Relaxed structures: LuSi2NbO8

Biaxial strain was applied to LuSi2NbO8 in the (001) plane. Positive strain is tensile. The atoms and the rest of the lattice relaxed, so that the only stress is the imposed one.

LuSi2NbO8 (I-4m2), -3% biaxial strain in the (001) plane, relaxed in PBEsol (VASP):
{"group": "I-4m2", "cell": {"a": 6.394, "c": 6.046}, "sites": [["Lu", "2a", 0, 0, 0], ["Nb", "2c", 0, 0.5, 0.25], ["O", "8i", 0, 0.1949, 0.3264], ["O", "8i", 0, 0.3205, 0.9385], ["Si", "2b", 0, 0, 0.5], ["Si", "2d", 0, 0.5, 0.75]]}

LuSi2NbO8 (I-4m2), -1.5% biaxial strain in the (001) plane, relaxed in PBEsol (VASP):
{"group": "I-4m2", "cell": {"a": 6.493, "c": 5.982}, "sites": [["Lu", "2a", 0, 0, 0], ["Nb", "2c", 0, 0.5, 0.25], ["O", "8i", 0, 0.1945, 0.3264], ["O", "8i", 0, 0.3214, 0.9398], ["Si", "2b", 0, 0, 0.5], ["Si", "2d", 0, 0.5, 0.75]]}

LuSi2NbO8 (I-4m2), +1.5% biaxial strain in the (001) plane, relaxed in PBEsol (VASP):
{"group": "I-4m2", "cell": {"a": 6.691, "c": 5.878}, "sites": [["Lu", "2a", 0, 0, 0], ["Nb", "2c", 0, 0.5, 0.25], ["O", "8i", 0, 0.1928, 0.3262], ["O", "8i", 0, 0.3238, 0.9422], ["Si", "2b", 0, 0, 0.5], ["Si", "2d", 0, 0.5, 0.75]]}

LuSi2NbO8 (I-4m2), +3% biaxial strain in the (001) plane, relaxed in PBEsol (VASP):
{"group": "I-4m2", "cell": {"a": 6.79, "c": 5.835}, "sites": [["Lu", "2a", 0, 0, 0], ["Nb", "2c", 0, 0.5, 0.25], ["O", "8i", 0, 0.1915, 0.3259], ["O", "8i", 0, 0.3254, 0.9435], ["Si", "2b", 0, 0, 0.5], ["Si", "2d", 0, 0.5, 0.75]]}

LuSi2NbO8 (I-4m2), +3% biaxial strain in the (001) plane, other dimensions held, relaxed in PBEsol (VASP):
{"group": "I-4m2", "cell": {"a": 6.79, "c": 5.926}, "sites": [["Lu", "2a", 0, 0, 0], ["Nb", "2c", 0, 0.5, 0.25], ["O", "8i", 0, 0.191, 0.3256], ["O", "8i", 0, 0.3259, 0.9433], ["Si", "2b", 0, 0, 0.5], ["Si", "2d", 0, 0.5, 0.75]]}
